Relaxed structures: Zn2HgSeTe2

One point defect at a time was put into Zn2HgSeTe2: Zn vacancy (next to 3 Se and 1 Te); Zn-on-Hg antisite; Cu interstitial. The perfect cell has 24 atoms. Its lattice was held, and the atoms relaxed.

A neutral Zn vacancy (next to 3 Se and 1 Te) in Zn2HgSeTe2 (P3m1), 24-atom cell, relaxed in PBEsol (GPAW):
{"group": "P3m1", "cell": {"a": 8.572, "c": 10.612}, "sites": [["Hg", "1a", 0, 0, 0.6923], ["Hg", "3d", 0.5015, 0.003, 0.6983], ["Se", "1a", 0, 0, 0.9368], ["Se", "3d", 0.5002, 0.0004, 0.9387], ["Te", "1b", "1/3", "2/3", 0.2213], ["Te", "1c", "2/3", "1/3", 0.5676], ["Te", "3d", 0.1682, 0.3363, 0.5696], ["Te", "3d", 0.3307, 0.1654, 0.2416], ["Zn", "1c", "2/3", "1/3", 0.3189], ["Zn", "3d", 0.1729, 0.3459, 0.3202], ["Zn", "3d", 0.351, 0.1755, 0.988]]}

A neutral Zn-on-Hg antisite in Zn2HgSeTe2 (P3m1), 24-atom cell, relaxed in PBEsol (GPAW):
{"group": "P3m1", "cell": {"a": 8.572, "c": 10.612}, "sites": [["Hg", "3d", 0.0019, 0.501, 0.6828], ["Se", "1a", 0, 0, 0.9155], ["Se", "3d", 0.0009, 0.5005, 0.9329], ["Te", "1b", "1/3", "2/3", 0.2501], ["Te", "1c", "2/3", "1/3", 0.5677], ["Te", "3d", 0.1583, 0.3166, 0.578], ["Te", "3d", 0.331, 0.1655, 0.2406], ["Zn", "1a", 0, 0, 0.6831], ["Zn", "1b", "1/3", "2/3", 0.9987], ["Zn", "1c", "2/3", "1/3", 0.3204], ["Zn", "3d", 0.1653, 0.3307, 0.3297], ["Zn", "3d", 0.3304, 0.1652, 0.9908]]}

A neutral Cu interstitial in Zn2HgSeTe2 (P3m1), 24-atom cell, relaxed in PBEsol (GPAW):
{"group": "P3m1", "cell": {"a": 8.572, "c": 10.612}, "sites": [["Cu", "1a", 0, 0, 0.8302], ["Hg", "1b", "1/3", "2/3", 0.6881], ["Hg", "3d", 0.3315, 0.1657, 0.6826], ["Se", "1b", "1/3", "2/3", 0.935], ["Se", "3d", 0.3274, 0.1637, 0.934], ["Te", "1a", 0, 0, 0.5621], ["Te", "1c", "2/3", "1/3", 0.243], ["Te", "3d", 0.0008, 0.5004, 0.5728], ["Te", "3d", 0.168, 0.3359, 0.2436], ["Zn", "1a", 0, 0, 0.3126], ["Zn", "1c", "2/3", "1/3", 0.9915], ["Zn", "3d", 0.1678, 0.3356, 0.9951], ["Zn", "3d", 0.5011, 0.0021, 0.3267]]}
